Relaxed structures: Ir2PtNiSi4

A uniaxial stress strained Ir2PtNiSi4 along [100]. Positive strain is tensile. Indices refer to the conventional cell of the ordered crystal (Pm). The atoms and the rest of the lattice relaxed, so that the only stress is the imposed one.

Ir2PtNiSi4 (Pm), relaxed in LAK (VASP):
{"group": "Pm", "cell": {"a": 5.424, "b": 3.471, "c": 6.037, "beta": 90.21}, "sites": [["Ir", "1b", 0.5005, 0.5, 0.301], ["Ir", "1b", 0.9983, 0.5, 0.1915], ["Ni", "1a", 0.9953, 0, 0.798], ["Pt", "1a", 0.4956, 0, 0.7054], ["Si", "1a", 0.1742, 0, 0.4219], ["Si", "1a", 0.6839, 0, 0.0795], ["Si", "1b", 0.3199, 0.5, 0.9295], ["Si", "1b", 0.8323, 0.5, 0.5731]]}

Ir2PtNiSi4 (Pm), -1.2% uniaxial strain along [100], relaxed in PBE (VASP):
{"group": "Pm", "cell": {"a": 5.354, "b": 3.516, "c": 6.021, "beta": 90.18}, "sites": [["Ir", "1b", 0.4974, 0.5, 0.303], ["Ir", "1b", 0.9949, 0.5, 0.1923], ["Ni", "1a", 0.9998, 0, 0.7992], ["Pt", "1a", 0.5001, 0, 0.7017], ["Si", "1a", 0.1761, 0, 0.4187], ["Si", "1a", 0.6852, 0, 0.0811], ["Si", "1b", 0.3157, 0.5, 0.9239], ["Si", "1b", 0.8307, 0.5, 0.5802]]}

Ir2PtNiSi4 (Pm), -1.2% uniaxial strain along [100], relaxed in LAK (VASP):
{"group": "Pm", "cell": {"a": 5.359, "b": 3.491, "c": 6.043, "beta": 90.22}, "sites": [["Ir", "1b", 0.4995, 0.5, 0.3009], ["Ir", "1b", 0.9973, 0.5, 0.1921], ["Ni", "1a", 0.9964, 0, 0.798], ["Pt", "1a", 0.4966, 0, 0.7055], ["Si", "1a", 0.1745, 0, 0.4205], ["Si", "1a", 0.6837, 0, 0.0805], ["Si", "1b", 0.3195, 0.5, 0.9283], ["Si", "1b", 0.8325, 0.5, 0.5741]]}

Ir2PtNiSi4 (Pm), +1.2% uniaxial strain along [100], relaxed in PBE (VASP):
{"group": "Pm", "cell": {"a": 5.484, "b": 3.471, "c": 6.008, "beta": 90.16}, "sites": [["Ir", "1b", 0.4988, 0.5, 0.303], ["Ir", "1b", 0.9964, 0.5, 0.191], ["Ni", "1a", 0.9982, 0, 0.7994], ["Pt", "1a", 0.4988, 0, 0.7015], ["Si", "1a", 0.1758, 0, 0.4217], ["Si", "1a", 0.6859, 0, 0.079], ["Si", "1b", 0.3161, 0.5, 0.9263], ["Si", "1b", 0.83, 0.5, 0.5781]]}

Ir2PtNiSi4 (Pm), +1.2% uniaxial strain along [100], relaxed in LAK (VASP):
{"group": "Pm", "cell": {"a": 5.489, "b": 3.449, "c": 6.035, "beta": 90.2}, "sites": [["Ir", "1b", 0.5016, 0.5, 0.3012], ["Ir", "1b", 0.9992, 0.5, 0.1909], ["Ni", "1a", 0.9945, 0, 0.7975], ["Pt", "1a", 0.4946, 0, 0.7058], ["Si", "1a", 0.1738, 0, 0.4234], ["Si", "1a", 0.6841, 0, 0.0785], ["Si", "1b", 0.3202, 0.5, 0.9308], ["Si", "1b", 0.8321, 0.5, 0.572]]}

Ir2PtNiSi4 (Pm), +2.4% uniaxial strain along [100], relaxed in PBE (VASP):
{"group": "Pm", "cell": {"a": 5.549, "b": 3.439, "c": 6.014, "beta": 90.16}, "sites": [["Ir", "1b", 0.4996, 0.5, 0.3034], ["Ir", "1b", 0.9971, 0.5, 0.1899], ["Ni", "1a", 0.9972, 0, 0.7988], ["Pt", "1a", 0.498, 0, 0.7021], ["Si", "1a", 0.1759, 0, 0.4236], ["Si", "1a", 0.6862, 0, 0.0777], ["Si", "1b", 0.3164, 0.5, 0.9282], ["Si", "1b", 0.8297, 0.5, 0.5763]]}

Ir2PtNiSi4 (Pm), +2.4% uniaxial strain along [100], relaxed in LAK (VASP):
{"group": "Pm", "cell": {"a": 5.554, "b": 3.419, "c": 6.042, "beta": 90.2}, "sites": [["Ir", "1b", 0.0001, 0.5, 0.19], ["Ir", "1b", 0.5026, 0.5, 0.3016], ["Ni", "1a", 0.9937, 0, 0.7964], ["Pt", "1a", 0.4935, 0, 0.7066], ["Si", "1a", 0.1735, 0, 0.4251], ["Si", "1a", 0.6842, 0, 0.0772], ["Si", "1b", 0.3205, 0.5, 0.9327], ["Si", "1b", 0.8319, 0.5, 0.5704]]}

Ir2PtNiSi4 (Pm), +2.4% uniaxial strain along [100], other dimensions held, relaxed in PBE (VASP):
{"group": "Pm", "cell": {"a": 5.549, "b": 3.494, "c": 6.013, "beta": 90.17}, "sites": [["Ir", "1b", 0.5007, 0.5, 0.3023], ["Ir", "1b", 0.9981, 0.5, 0.1916], ["Ni", "1a", 0.9959, 0, 0.7991], ["Pt", "1a", 0.4967, 0, 0.7018], ["Si", "1a", 0.1765, 0, 0.4209], ["Si", "1a", 0.6867, 0, 0.0799], ["Si", "1b", 0.3165, 0.5, 0.9266], ["Si", "1b", 0.8288, 0.5, 0.5779]]}

Ir2PtNiSi4 (Pm), +2.4% uniaxial strain along [100], other dimensions held, relaxed in LAK (VASP):
{"group": "Pm", "cell": {"a": 5.554, "b": 3.471, "c": 6.037, "beta": 90.21}, "sites": [["Ir", "1b", 0.0012, 0.5, 0.1914], ["Ir", "1b", 0.5037, 0.5, 0.3006], ["Ni", "1a", 0.9927, 0, 0.7967], ["Pt", "1a", 0.4921, 0, 0.7063], ["Si", "1a", 0.1736, 0, 0.4229], ["Si", "1a", 0.6843, 0, 0.0791], ["Si", "1b", 0.3209, 0.5, 0.9313], ["Si", "1b", 0.8314, 0.5, 0.5717]]}
